Relaxed structures: AlSnTe3

Biaxial strain was applied to AlSnTe3 in the (0001) plane. Positive strain is tensile. The atoms and the rest of the lattice relaxed, so that the only stress is the imposed one.

AlSnTe3 (P-31m), relaxed in LDA (GPAW):
{"group": "P-31m", "cell": {"a": 7.022, "c": 7.14}, "sites": [["Al", "2c", "1/3", "2/3", 0], ["Sn", "2e", 0, 0, 0.1901], ["Te", "6k", 0, 0.3859, 0.2472]]}

AlSnTe3 (P-31m), -2% biaxial strain in the (0001) plane, relaxed in r2SCAN+rVV10 (our DFT code):
{"group": "P-31m", "cell": {"a": 6.992, "c": 7.399}, "sites": [["Al", "2c", "1/3", "2/3", 0], ["Sn", "2e", 0, 0, 0.1842], ["Te", "6k", 0, 0.3862, 0.2441]]}

AlSnTe3 (P-31m), -2% biaxial strain in the (0001) plane, relaxed in rVV10 (our DFT code):
{"group": "P-31m", "cell": {"a": 7.11, "c": 7.388}, "sites": [["Al", "2c", "1/3", "2/3", 0], ["Sn", "2e", 0, 0, 0.189], ["Te", "6k", 0, 0.3884, 0.2487]]}

AlSnTe3 (P-31m), -2% biaxial strain in the (0001) plane, relaxed in LDA (GPAW):
{"group": "P-31m", "cell": {"a": 6.881, "c": 7.236}, "sites": [["Al", "2c", "1/3", "2/3", 0], ["Sn", "2e", 0, 0, 0.1871], ["Te", "6k", 0, 0.3894, 0.2483]]}

AlSnTe3 (P-31m), -1% biaxial strain in the (0001) plane, relaxed in r2SCAN+rVV10 (our DFT code):
{"group": "P-31m", "cell": {"a": 7.064, "c": 7.36}, "sites": [["Al", "2c", "1/3", "2/3", 0], ["Sn", "2e", 0, 0, 0.1853], ["Te", "6k", 0, 0.3845, 0.2435]]}

AlSnTe3 (P-31m), -1% biaxial strain in the (0001) plane, relaxed in rVV10 (our DFT code):
{"group": "P-31m", "cell": {"a": 7.183, "c": 7.345}, "sites": [["Al", "2c", "1/3", "2/3", 0], ["Sn", "2e", 0, 0, 0.1905], ["Te", "6k", 0, 0.3868, 0.2483]]}

AlSnTe3 (P-31m), -1% biaxial strain in the (0001) plane, relaxed in LDA (GPAW):
{"group": "P-31m", "cell": {"a": 6.952, "c": 7.189}, "sites": [["Al", "2c", "1/3", "2/3", 0], ["Sn", "2e", 0, 0, 0.1885], ["Te", "6k", 0, 0.3877, 0.2477]]}

AlSnTe3 (P-31m), +1% biaxial strain in the (0001) plane, relaxed in r2SCAN+rVV10 (our DFT code):
{"group": "P-31m", "cell": {"a": 7.206, "c": 7.275}, "sites": [["Al", "2c", "1/3", "2/3", 0], ["Sn", "2e", 0, 0, 0.1879], ["Te", "6k", 0, 0.3812, 0.2426]]}

AlSnTe3 (P-31m), +1% biaxial strain in the (0001) plane, relaxed in rVV10 (our DFT code):
{"group": "P-31m", "cell": {"a": 7.328, "c": 7.246}, "sites": [["Al", "2c", "1/3", "2/3", 0], ["Sn", "2e", 0, 0, 0.1935], ["Te", "6k", 0, 0.3836, 0.2478]]}

AlSnTe3 (P-31m), +1% biaxial strain in the (0001) plane, relaxed in LDA (GPAW):
{"group": "P-31m", "cell": {"a": 7.092, "c": 7.088}, "sites": [["Al", "2c", "1/3", "2/3", 0], ["Sn", "2e", 0, 0, 0.1917], ["Te", "6k", 0, 0.3842, 0.2468]]}

AlSnTe3 (P-31m), +2% biaxial strain in the (0001) plane, relaxed in r2SCAN+rVV10 (our DFT code):
{"group": "P-31m", "cell": {"a": 7.278, "c": 7.232}, "sites": [["Al", "2c", "1/3", "2/3", 0], ["Sn", "2e", 0, 0, 0.1891], ["Te", "6k", 0, 0.3795, 0.2421]]}

AlSnTe3 (P-31m), +2% biaxial strain in the (0001) plane, relaxed in rVV10 (our DFT code):
{"group": "P-31m", "cell": {"a": 7.4, "c": 7.196}, "sites": [["Al", "2c", "1/3", "2/3", 0], ["Sn", "2e", 0, 0, 0.1951], ["Te", "6k", 0, 0.3821, 0.2476]]}

AlSnTe3 (P-31m), +2% biaxial strain in the (0001) plane, relaxed in LDA (GPAW):
{"group": "P-31m", "cell": {"a": 7.162, "c": 7.032}, "sites": [["Al", "2c", "1/3", "2/3", 0], ["Sn", "2e", 0, 0, 0.1934], ["Te", "6k", 0, 0.3825, 0.2466]]}

AlSnTe3 (P-31m), +2% biaxial strain in the (0001) plane, other dimensions held, relaxed in r2SCAN+rVV10 (our DFT code):
{"group": "P-31m", "cell": {"a": 7.278, "c": 7.319}, "sites": [["Al", "2c", "1/3", "2/3", 0], ["Sn", "2e", 0, 0, 0.187], ["Te", "6k", 0, 0.3797, 0.2398]]}

AlSnTe3 (P-31m), +2% biaxial strain in the (0001) plane, other dimensions held, relaxed in rVV10 (our DFT code):
{"group": "P-31m", "cell": {"a": 7.4, "c": 7.298}, "sites": [["Al", "2c", "1/3", "2/3", 0], ["Sn", "2e", 0, 0, 0.1926], ["Te", "6k", 0, 0.3822, 0.2451]]}

AlSnTe3 (P-31m), +2% biaxial strain in the (0001) plane, other dimensions held, relaxed in LDA (GPAW):
{"group": "P-31m", "cell": {"a": 7.162, "c": 7.14}, "sites": [["Al", "2c", "1/3", "2/3", 0], ["Sn", "2e", 0, 0, 0.1906], ["Te", "6k", 0, 0.3827, 0.2435]]}
